Relaxed structures: TaCo3

In TaCo3, one Co atom in 24 was replaced by Cr, Mo or In. All runs used one cell of 32 atoms, in which the atoms and the lattice relaxed.

Cr substituting for Co in TaCo3 (Pm-3m), 1 in 24, spin-polarized, relaxed in PBEsol:
{"group": "P4/mmm", "cell": {"a": 7.217, "c": 7.156}, "sites": [["Co", "1b", 0, 0, 0.5], ["Co", "1c", 0.5, 0.5, 0], ["Co", "1d", 0.5, 0.5, 0.5], ["Co", "2e", 0, 0.5, 0.5], ["Co", "2f", 0, 0.5, 0], ["Co", "8s", 0, 0.2518, 0.2473], ["Co", "8t", 0.2499, 0.5, 0.2522], ["Cr", "1a", 0, 0, 0], ["Ta", "4j", 0.2558, 0.2558, 0], ["Ta", "4k", 0.2488, 0.2488, 0.5]]}

Cr substituting for Co in TaCo3 (Pm-3m), 1 in 24, spin-polarized, relaxed in r2SCAN (doubtful):
{"group": "P4/mmm", "cell": {"a": 7.362, "c": 7.102}, "sites": [["Co", "1b", 0, 0, 0.5], ["Co", "1c", 0.5, 0.5, 0], ["Co", "1d", 0.5, 0.5, 0.5], ["Co", "2e", 0, 0.5, 0.5], ["Co", "2f", 0, 0.5, 0], ["Co", "8s", 0, 0.2563, 0.2495], ["Co", "8t", 0.2533, 0.5, 0.2532], ["Cr", "1a", 0, 0, 0], ["Ta", "4j", 0.2586, 0.2586, 0], ["Ta", "4k", 0.2521, 0.2521, 0.5]]}

Mo substituting for Co in TaCo3 (Pm-3m), 1 in 24, relaxed in PBEsol:
{"group": "P4/mmm", "cell": {"a": 7.246, "c": 7.175}, "sites": [["Co", "1b", 0, 0, 0.5], ["Co", "1c", 0.5, 0.5, 0], ["Co", "1d", 0.5, 0.5, 0.5], ["Co", "2e", 0, 0.5, 0.5], ["Co", "2f", 0, 0.5, 0], ["Co", "8s", 0, 0.2556, 0.2502], ["Co", "8t", 0.2504, 0.5, 0.2532], ["Mo", "1a", 0, 0, 0], ["Ta", "4j", 0.2582, 0.2582, 0], ["Ta", "4k", 0.249, 0.249, 0.5]]}

Mo substituting for Co in TaCo3 (Pm-3m), 1 in 24, relaxed in r2SCAN:
{"group": "P4/mmm", "cell": {"a": 7.269, "c": 7.198}, "sites": [["Co", "1b", 0, 0, 0.5], ["Co", "1c", 0.5, 0.5, 0], ["Co", "1d", 0.5, 0.5, 0.5], ["Co", "2e", 0, 0.5, 0.5], ["Co", "2f", 0, 0.5, 0], ["Co", "8s", 0, 0.2558, 0.2507], ["Co", "8t", 0.2505, 0.5, 0.2532], ["Mo", "1a", 0, 0, 0], ["Ta", "4j", 0.2581, 0.2581, 0], ["Ta", "4k", 0.2491, 0.2491, 0.5]]}

In substituting for Co in TaCo3 (Pm-3m), 1 in 24, relaxed in PBEsol:
{"group": "P4/mmm", "cell": {"a": 7.297, "c": 7.13}, "sites": [["Co", "1b", 0, 0, 0.5], ["Co", "1c", 0.5, 0.5, 0], ["Co", "1d", 0.5, 0.5, 0.5], ["Co", "2e", 0, 0.5, 0.5], ["Co", "2f", 0, 0.5, 0], ["Co", "8s", 0, 0.2578, 0.2524], ["Co", "8t", 0.251, 0.5, 0.2535], ["In", "1a", 0, 0, 0], ["Ta", "4j", 0.2644, 0.2644, 0], ["Ta", "4k", 0.2486, 0.2486, 0.5]]}

In substituting for Co in TaCo3 (Pm-3m), 1 in 24, relaxed in r2SCAN:
{"group": "P4/mmm", "cell": {"a": 7.322, "c": 7.151}, "sites": [["Co", "1b", 0, 0, 0.5], ["Co", "1c", 0.5, 0.5, 0], ["Co", "1d", 0.5, 0.5, 0.5], ["Co", "2e", 0, 0.5, 0.5], ["Co", "2f", 0, 0.5, 0], ["Co", "8s", 0, 0.2576, 0.2526], ["Co", "8t", 0.2512, 0.5, 0.2536], ["In", "1a", 0, 0, 0], ["Ta", "4j", 0.2645, 0.2645, 0], ["Ta", "4k", 0.2487, 0.2487, 0.5]]}

In substituting for Co in TaCo3 (Pm-3m), 1 in 24, relaxed in HSE06:
{"group": "P4/mmm", "cell": {"a": 7.296, "c": 7.123}, "sites": [["Co", "1b", 0, 0, 0.5], ["Co", "1c", 0.5, 0.5, 0], ["Co", "1d", 0.5, 0.5, 0.5], ["Co", "2e", 0, 0.5, 0.5], ["Co", "2f", 0, 0.5, 0], ["Co", "8s", 0, 0.2571, 0.2529], ["Co", "8t", 0.2514, 0.5, 0.254], ["In", "1a", 0, 0, 0], ["Ta", "4j", 0.2654, 0.2654, 0], ["Ta", "4k", 0.2487, 0.2487, 0.5]]}
